Relaxed structures: Mn2CoGe

In Mn2CoGe, one Ge atom in 8 was replaced by Nb, Rh or Re. All runs used one cell of 32 atoms, in which the atoms and the lattice relaxed.

Nb substituting for Ge in Mn2CoGe (F-43m), 1 in 8, spin-polarized, relaxed in r2SCAN:
{"group": "F-43m", "cell": {"a": 11.887}, "sites": [["Co", "16e", 0.1236, 0.1236, 0.3764], ["Co", "16e", 0.1273, 0.1273, 0.8727], ["Ge", "4b", 0, 0, 0.5], ["Ge", "24g", 0.0014, 0.25, 0.25], ["Mn", "4c", 0.25, 0.25, 0.25], ["Mn", "4d", 0.25, 0.25, 0.75], ["Mn", "16e", 0.1251, 0.1251, 0.6251], ["Mn", "16e", 0.1271, 0.1271, 0.1271], ["Mn", "24f", 0, 0, 0.2494], ["Nb", "4a", 0, 0, 0]]}

Nb substituting for Ge in Mn2CoGe (F-43m), 1 in 8, spin-polarized, relaxed in PBEsol (doubtful):
{"group": "F-43m", "cell": {"a": 11.356}, "sites": [["Co", "16e", 0.1241, 0.1241, 0.3759], ["Co", "16e", 0.1278, 0.1278, 0.8722], ["Ge", "4b", 0, 0, 0.5], ["Ge", "24g", 0.0022, 0.25, 0.25], ["Mn", "4c", 0.25, 0.25, 0.25], ["Mn", "4d", 0.25, 0.25, 0.75], ["Mn", "16e", 0.1242, 0.1242, 0.1242], ["Mn", "16e", 0.1251, 0.1251, 0.6251], ["Mn", "24f", 0, 0, 0.2515], ["Nb", "4a", 0, 0, 0]]}

Nb substituting for Ge in Mn2CoGe (F-43m), 1 in 8, spin-polarized, relaxed in r2SCAN+rVV10:
{"group": "F-43m", "cell": {"a": 11.836}, "sites": [["Co", "16e", 0.1236, 0.1236, 0.3764], ["Co", "16e", 0.1275, 0.1275, 0.8725], ["Ge", "4b", 0, 0, 0.5], ["Ge", "24g", 0.0014, 0.25, 0.25], ["Mn", "4c", 0.25, 0.25, 0.25], ["Mn", "4d", 0.25, 0.25, 0.75], ["Mn", "16e", 0.1251, 0.1251, 0.6251], ["Mn", "16e", 0.1271, 0.1271, 0.1271], ["Mn", "24f", 0, 0, 0.2493], ["Nb", "4a", 0, 0, 0]]}

Rh substituting for Ge in Mn2CoGe (F-43m), 1 in 8, spin-polarized, relaxed in r2SCAN:
{"group": "F-43m", "cell": {"a": 11.818}, "sites": [["Co", "16e", 0.1243, 0.1243, 0.3757], ["Co", "16e", 0.1308, 0.1308, 0.8692], ["Ge", "4b", 0, 0, 0.5], ["Ge", "24g", 0.0017, 0.25, 0.25], ["Mn", "4c", 0.25, 0.25, 0.25], ["Mn", "4d", 0.25, 0.25, 0.75], ["Mn", "16e", 0.1231, 0.1231, 0.1231], ["Mn", "16e", 0.126, 0.126, 0.626], ["Mn", "24f", 0, 0, 0.2484], ["Rh", "4a", 0, 0, 0]]}

Rh substituting for Ge in Mn2CoGe (F-43m), 1 in 8, spin-polarized, relaxed in PBEsol (doubtful):
{"group": "F-43m", "cell": {"a": 11.323}, "sites": [["Co", "16e", 0.1237, 0.1237, 0.3763], ["Co", "16e", 0.1294, 0.1294, 0.8706], ["Ge", "4b", 0, 0, 0.5], ["Ge", "24g", 0.0015, 0.25, 0.75], ["Mn", "4c", 0.25, 0.25, 0.25], ["Mn", "4d", 0.25, 0.25, 0.75], ["Mn", "16e", 0.124, 0.124, 0.624], ["Mn", "16e", 0.1273, 0.1273, 0.1273], ["Mn", "24f", 0, 0, 0.2443], ["Rh", "4a", 0, 0, 0]]}

Rh substituting for Ge in Mn2CoGe (F-43m), 1 in 8, spin-polarized, relaxed in r2SCAN+rVV10:
{"group": "F-43m", "cell": {"a": 11.778}, "sites": [["Co", "16e", 0.1243, 0.1243, 0.3757], ["Co", "16e", 0.1307, 0.1307, 0.8693], ["Ge", "4b", 0, 0, 0.5], ["Ge", "24g", 0.0019, 0.25, 0.25], ["Mn", "4c", 0.25, 0.25, 0.25], ["Mn", "4d", 0.25, 0.25, 0.75], ["Mn", "16e", 0.1231, 0.1231, 0.1231], ["Mn", "16e", 0.1262, 0.1262, 0.6262], ["Mn", "24f", 0, 0, 0.2485], ["Rh", "4a", 0, 0, 0]]}

Re substituting for Ge in Mn2CoGe (F-43m), 1 in 8, spin-polarized, relaxed in r2SCAN (doubtful):
{"group": "F-43m", "cell": {"a": 11.779}, "sites": [["Co", "16e", 0.1224, 0.1224, 0.3776], ["Co", "16e", 0.1235, 0.1235, 0.8765], ["Ge", "4b", 0, 0, 0.5], ["Ge", "24g", 0.0049, 0.25, 0.75], ["Mn", "4c", 0.25, 0.25, 0.25], ["Mn", "4d", 0.25, 0.25, 0.75], ["Mn", "16e", 0.1219, 0.1219, 0.6219], ["Mn", "16e", 0.1269, 0.1269, 0.1269], ["Mn", "24f", 0, 0, 0.2441], ["Re", "4a", 0, 0, 0]]}

Re substituting for Ge in Mn2CoGe (F-43m), 1 in 8, spin-polarized, relaxed in PBEsol (doubtful):
{"group": "F-43m", "cell": {"a": 11.339}, "sites": [["Co", "16e", 0.1239, 0.1239, 0.3761], ["Co", "16e", 0.1278, 0.1278, 0.8722], ["Ge", "4b", 0, 0, 0.5], ["Ge", "24g", 0.0032, 0.25, 0.25], ["Mn", "4c", 0.25, 0.25, 0.25], ["Mn", "4d", 0.25, 0.25, 0.75], ["Mn", "16e", 0.1208, 0.1208, 0.1208], ["Mn", "16e", 0.1249, 0.1249, 0.6249], ["Mn", "24f", 0, 0, 0.2507], ["Re", "4a", 0, 0, 0]]}

Re substituting for Ge in Mn2CoGe (F-43m), 1 in 8, spin-polarized, relaxed in r2SCAN+rVV10 (doubtful):
{"group": "F-43m", "cell": {"a": 11.756}, "sites": [["Co", "16e", 0.1235, 0.1235, 0.3765], ["Co", "16e", 0.1294, 0.1294, 0.8706], ["Ge", "4b", 0, 0, 0.5], ["Ge", "24g", 0.0034, 0.25, 0.25], ["Mn", "4c", 0.25, 0.25, 0.25], ["Mn", "4d", 0.25, 0.25, 0.75], ["Mn", "16e", 0.1233, 0.1233, 0.1233], ["Mn", "16e", 0.1256, 0.1256, 0.6256], ["Mn", "24f", 0, 0, 0.2473], ["Re", "4a", 0, 0, 0]]}
